Relaxed structures: InS

In InS, every S atom was replaced by Se or Te. Each began in the structure of InS, and the atoms and the lattice relaxed within its symmetry.

InSe (Pnnm), relaxed in PBE (VASP):
{"group": "Pnnm", "cell": {"a": 4.948, "b": 11.118, "c": 4.186}, "sites": [["In", "4g", 0.1144, 0.1182, 0], ["Se", "4g", 0.0433, 0.6517, 0]]}

InSe (Pnnm), held on the lattice of InS, relaxed in PBE (VASP):
{"group": "Pnnm", "cell": {"a": 4.876, "b": 10.7, "c": 3.999}, "sites": [["In", "4g", 0.1312, 0.1155, 0], ["Se", "4g", 0.0072, 0.6472, 0]]}
